Relaxed structures: In2AlAs2Sb

In In2AlAs2Sb, a fraction x of the Al atoms was replaced by Ga. Every composition used one cell of 12 atoms with 2 of these sites, and the atoms and the lattice relaxed.

In2GaAs2Sb (Imm2), relaxed in PBEsol (GPAW):
{"group": "Imm2", "cell": {"a": 4.29, "b": 4.313, "c": 18.326}, "sites": [["As", "2a", 0, 0, 0.3298], ["As", "2a", 0, 0, 0.6634], ["Ga", "2b", 0, 0.5, 0.0903], ["In", "2b", 0, 0.5, 0.4122], ["In", "2b", 0, 0.5, 0.7464], ["Sb", "2a", 0, 0, 0.0078]]}
